Relaxed structures: RuCuAl4

The outermost plane of Al on both faces of a (100) film of RuCuAl4 was replaced by Ni, Ga or In. The film has 24 atoms in its cell. They relaxed, at the in-plane lattice that an earlier step gave it.

A (100) film of RuCuAl4, about 12 Å thick, relaxed in PBEsol:
24
Lattice="5.9381 0 0 0 5.1568 0 0 0 24.0318" pbc="T T F"
Al 0.963 1.229 6.896
Al 4.975 3.928 6.896
Cu 2.969 0 7.59
Ru 2.969 2.578 7.581
Al 4.779 1.339 8.671
Al 1.159 3.818 8.671
Al 1.999 1.319 9.577
Al 3.94 3.838 9.577
Cu 0 0 10.503
Ru 0 2.578 10.53
Al 4.019 1.285 11.588
Al 1.92 3.872 11.588
Al 1.049 1.285 12.444
Al 4.889 3.872 12.444
Cu 2.969 0 13.529
Ru 2.969 2.578 13.502
Al 4.968 1.319 14.455
Al 0.97 3.838 14.455
Al 1.81 1.339 15.361
Al 4.128 3.818 15.361
Cu 0 0 16.442
Ru 0 2.578 16.45
Al 3.932 1.229 17.136
Al 2.006 3.928 17.136

A (100) film of RuCuAl4, about 12 Å thick, relaxed in r2SCAN:
24
Lattice="5.9381 0 0 0 5.1568 0 0 0 24.0318" pbc="T T F"
Al 0.933 1.225 6.945
Al 5.005 3.932 6.945
Cu 2.969 0 7.565
Ru 2.969 2.578 7.564
Al 4.742 1.341 8.701
Al 1.196 3.816 8.701
Al 2.008 1.309 9.581
Al 3.931 3.848 9.581
Cu 0 0 10.5
Ru 0 2.578 10.521
Al 4.025 1.283 11.599
Al 1.913 3.874 11.599
Al 1.056 1.283 12.433
Al 4.883 3.874 12.433
Cu 2.969 0 13.531
Ru 2.969 2.578 13.51
Al 4.977 1.309 14.451
Al 0.961 3.848 14.451
Al 1.773 1.341 15.331
Al 4.165 3.816 15.331
Cu 0 0 16.467
Ru 0 2.578 16.468
Al 3.902 1.225 17.086
Al 2.036 3.932 17.086

A (100) film of RuCuAl4, about 12 Å thick, with Ni for the outermost Al, relaxed in PBEsol:
24
Lattice="5.9381 0 0 0 5.1568 0 0 0 23.2389" pbc="T T F"
Cu 2.969 0 7.128
Ru 2.969 2.578 7.219
Ni 0.868 0.961 7.443
Ni 5.07 4.195 7.443
Al 4.73 1.377 8.238
Al 1.209 3.779 8.238
Al 2.127 1.384 9.283
Al 3.812 3.773 9.283
Cu 0 0 10.018
Ru 0 2.578 10.116
Al 4.065 1.294 11.244
Al 1.873 3.863 11.244
Al 1.096 1.294 11.995
Al 4.842 3.863 11.995
Ru 2.969 2.578 13.123
Cu 2.969 0 13.221
Al 5.096 1.384 13.956
Al 0.842 3.773 13.956
Al 1.761 1.377 15.001
Al 4.178 3.779 15.001
Ni 3.837 0.961 15.796
Ni 2.101 4.195 15.796
Ru 0 2.578 16.02
Cu 0 0 16.111

A (100) film of RuCuAl4, about 12 Å thick, with Ni for the outermost Al, relaxed in r2SCAN:
24
Lattice="5.9381 0 0 0 5.1568 0 0 0 23.2389" pbc="T T F"
Cu 2.969 0 7.117
Ru 2.969 2.578 7.209
Ni 0.855 0.962 7.469
Ni 5.083 4.195 7.469
Al 4.705 1.368 8.259
Al 1.234 3.788 8.259
Al 2.132 1.385 9.287
Al 3.806 3.772 9.287
Cu 0 0 10.018
Ru 0 2.578 10.104
Al 4.07 1.295 11.252
Al 1.868 3.862 11.252
Al 1.101 1.295 11.987
Al 4.837 3.862 11.987
Ru 2.969 2.578 13.135
Cu 2.969 0 13.221
Al 5.101 1.385 13.951
Al 0.837 3.772 13.951
Al 1.736 1.368 14.98
Al 4.203 3.788 14.98
Ni 3.824 0.962 15.769
Ni 2.114 4.195 15.769
Ru 0 2.578 16.03
Cu 0 0 16.122

A (100) film of RuCuAl4, about 12 Å thick, with Ga for the outermost Al, relaxed in PBEsol:
24
Lattice="5.9381 0 0 0 5.1568 0 0 0 23.2389" pbc="T T F"
Ga 0.973 1.227 6.48
Ga 4.965 3.93 6.48
Cu 2.969 0 7.236
Ru 2.969 2.578 7.209
Al 4.816 1.348 8.25
Al 1.122 3.809 8.25
Al 1.998 1.328 9.192
Al 3.94 3.829 9.192
Cu 0 0 10.094
Ru 0 2.578 10.141
Al 4.024 1.281 11.191
Al 1.914 3.876 11.191
Al 1.055 1.281 12.048
Al 4.883 3.876 12.048
Cu 2.969 0 13.145
Ru 2.969 2.578 13.098
Al 4.967 1.328 14.046
Al 0.971 3.829 14.046
Al 1.847 1.348 14.988
Al 4.091 3.809 14.988
Cu 0 0 16.003
Ru 0 2.578 16.03
Ga 3.942 1.227 16.759
Ga 1.996 3.93 16.759

A (100) film of RuCuAl4, about 12 Å thick, with Ga for the outermost Al, relaxed in r2SCAN:
24
Lattice="5.9381 0 0 0 5.1568 0 0 0 23.2389" pbc="T T F"
Ga 0.958 1.196 6.494
Ga 4.98 3.961 6.494
Cu 2.969 0 7.227
Ru 2.969 2.578 7.19
Al 4.788 1.357 8.277
Al 1.15 3.8 8.277
Al 1.999 1.321 9.188
Al 3.939 3.836 9.188
Cu 0 0 10.092
Ru 0 2.578 10.141
Al 4.031 1.278 11.2
Al 1.907 3.879 11.2
Al 1.062 1.278 12.039
Al 4.877 3.879 12.039
Cu 2.969 0 13.147
Ru 2.969 2.578 13.098
Al 4.968 1.321 14.051
Al 0.97 3.836 14.051
Al 1.819 1.357 14.962
Al 4.119 3.8 14.962
Cu 0 0 16.012
Ru 0 2.578 16.049
Ga 3.927 1.196 16.745
Ga 2.011 3.961 16.745

A (100) film of RuCuAl4, about 12 Å thick, with In for the outermost Al, relaxed in PBEsol:
24
Lattice="5.9381 0 0 0 5.1568 0 0 0 23.2389" pbc="T T F"
In 0.951 1.21 5.993
In 4.987 3.947 5.993
Cu 2.969 0 7.235
Ru 2.969 2.578 7.214
Al 4.799 1.367 8.298
Al 1.139 3.79 8.298
Al 1.93 1.317 9.122
Al 4.008 3.84 9.122
Cu 0 0 10.104
Ru 0 2.578 10.194
Al 4.014 1.256 11.177
Al 1.924 3.901 11.177
Al 1.045 1.256 12.062
Al 4.893 3.901 12.062
Ru 2.969 2.578 13.045
Cu 2.969 0 13.135
Al 4.899 1.317 14.117
Al 1.039 3.84 14.117
Al 1.83 1.367 14.94
Al 4.108 3.79 14.94
Cu 0 0 16.004
Ru 0 2.578 16.025
In 3.92 1.21 17.246
In 2.018 3.947 17.246

A (100) film of RuCuAl4, about 12 Å thick, with In for the outermost Al, relaxed in r2SCAN:
24
Lattice="5.9381 0 0 0 5.1568 0 0 0 23.2389" pbc="T T F"
In 0.955 1.203 5.952
In 4.983 3.954 5.952
Cu 2.969 0 7.218
Ru 2.969 2.578 7.202
Al 4.751 1.371 8.342
Al 1.187 3.786 8.342
Al 1.924 1.303 9.114
Al 4.014 3.854 9.114
Cu 0 0 10.095
Ru 0 2.578 10.194
Al 4.024 1.247 11.191
Al 1.915 3.91 11.191
Al 1.054 1.247 12.048
Al 4.884 3.91 12.048
Ru 2.969 2.578 13.045
Cu 2.969 0 13.144
Al 4.893 1.303 14.125
Al 1.045 3.854 14.125
Al 1.782 1.371 14.897
Al 4.156 3.786 14.897
Cu 0 0 16.021
Ru 0 2.578 16.037
In 3.924 1.203 17.287
In 2.014 3.954 17.287
